Relaxed structures: Ta2Nb2VMoN6

A uniaxial stress strained Ta2Nb2VMoN6 along [0001]. Positive strain is tensile. The atoms and the rest of the lattice relaxed, so that the only stress is the imposed one.

Ta2Nb2VMoN6 (P-6), relaxed in r2SCAN (VASP):
{"group": "P-6", "cell": {"a": 5.156, "c": 5.729}, "sites": [["Mo", "1e", "2/3", "1/3", 0], ["N", "6l", 0.394, 0.0055, 0.2525], ["Nb", "1c", "1/3", "2/3", 0], ["Nb", "1d", "1/3", "2/3", 0.5], ["Ta", "2g", 0, 0, 0.2523], ["V", "1f", "2/3", "1/3", 0.5]]}

Ta2Nb2VMoN6 (P-6), relaxed in PBEsol (VASP):
{"group": "P-6", "cell": {"a": 5.123, "c": 5.687}, "sites": [["Mo", "1e", "2/3", "1/3", 0], ["N", "6l", 0.3968, 0.0067, 0.2528], ["Nb", "1c", "1/3", "2/3", 0], ["Nb", "1d", "1/3", "2/3", 0.5], ["Ta", "2g", 0, 0, 0.2517], ["V", "1f", "2/3", "1/3", 0.5]]}

Ta2Nb2VMoN6 (P-6), +1% uniaxial strain along [0001], relaxed in r2SCAN (VASP):
{"group": "P-6", "cell": {"a": 5.145, "c": 5.787}, "sites": [["Mo", "1e", "2/3", "1/3", 0], ["N", "6l", 0.3941, 0.0052, 0.2524], ["Nb", "1c", "1/3", "2/3", 0], ["Nb", "1d", "1/3", "2/3", 0.5], ["Ta", "2g", 0, 0, 0.2526], ["V", "1f", "2/3", "1/3", 0.5]]}

Ta2Nb2VMoN6 (P-6), +1% uniaxial strain along [0001], relaxed in PBEsol (VASP):
{"group": "P-6", "cell": {"a": 5.111, "c": 5.743}, "sites": [["Mo", "1e", "2/3", "1/3", 0], ["N", "6l", 0.3971, 0.0064, 0.2527], ["Nb", "1c", "1/3", "2/3", 0], ["Nb", "1d", "1/3", "2/3", 0.5], ["Ta", "2g", 0, 0, 0.2519], ["V", "1f", "2/3", "1/3", 0.5]]}

Ta2Nb2VMoN6 (P-6), +2% uniaxial strain along [0001], relaxed in r2SCAN (VASP):
{"group": "P-6", "cell": {"a": 5.135, "c": 5.844}, "sites": [["Mo", "1e", "2/3", "1/3", 0], ["N", "6l", 0.3942, 0.0049, 0.2524], ["Nb", "1c", "1/3", "2/3", 0], ["Nb", "1d", "1/3", "2/3", 0.5], ["Ta", "2g", 0, 0, 0.2529], ["V", "1f", "2/3", "1/3", 0.5]]}

Ta2Nb2VMoN6 (P-6), +2% uniaxial strain along [0001], relaxed in PBEsol (VASP):
{"group": "P-6", "cell": {"a": 5.1, "c": 5.8}, "sites": [["Mo", "1e", "2/3", "1/3", 0], ["N", "6l", 0.3973, 0.0062, 0.2526], ["Nb", "1c", "1/3", "2/3", 0], ["Nb", "1d", "1/3", "2/3", 0.5], ["Ta", "2g", 0, 0, 0.2522], ["V", "1f", "2/3", "1/3", 0.5]]}

Ta2Nb2VMoN6 (P-6), +3% uniaxial strain along [0001], relaxed in r2SCAN (VASP):
{"group": "P-6", "cell": {"a": 5.125, "c": 5.901}, "sites": [["Mo", "1e", "2/3", "1/3", 0], ["N", "6l", 0.3943, 0.0047, 0.2523], ["Nb", "1c", "1/3", "2/3", 0], ["Nb", "1d", "1/3", "2/3", 0.5], ["Ta", "2g", 0, 0, 0.2532], ["V", "1f", "2/3", "1/3", 0.5]]}

Ta2Nb2VMoN6 (P-6), +3% uniaxial strain along [0001], relaxed in PBEsol (VASP):
{"group": "P-6", "cell": {"a": 5.089, "c": 5.857}, "sites": [["Mo", "1e", "2/3", "1/3", 0], ["N", "6l", 0.3976, 0.0059, 0.2525], ["Nb", "1c", "1/3", "2/3", 0], ["Nb", "1d", "1/3", "2/3", 0.5], ["Ta", "2g", 0, 0, 0.2524], ["V", "1f", "2/3", "1/3", 0.5]]}

Ta2Nb2VMoN6 (P-6), +3% uniaxial strain along [0001], other dimensions held, relaxed in r2SCAN (VASP):
{"group": "P-6", "cell": {"a": 5.156, "c": 5.901}, "sites": [["Mo", "1e", "2/3", "1/3", 0], ["N", "6l", 0.3931, 0.0044, 0.2521], ["Nb", "1c", "1/3", "2/3", 0], ["Nb", "1d", "1/3", "2/3", 0.5], ["Ta", "2g", 0, 0, 0.2532], ["V", "1f", "2/3", "1/3", 0.5]]}

Ta2Nb2VMoN6 (P-6), +3% uniaxial strain along [0001], other dimensions held, relaxed in PBEsol (VASP):
{"group": "P-6", "cell": {"a": 5.123, "c": 5.857}, "sites": [["Mo", "1e", "2/3", "1/3", 0], ["N", "6l", 0.3962, 0.0057, 0.2523], ["Nb", "1c", "1/3", "2/3", 0], ["Nb", "1d", "1/3", "2/3", 0.5], ["Ta", "2g", 0, 0, 0.2523], ["V", "1f", "2/3", "1/3", 0.5]]}
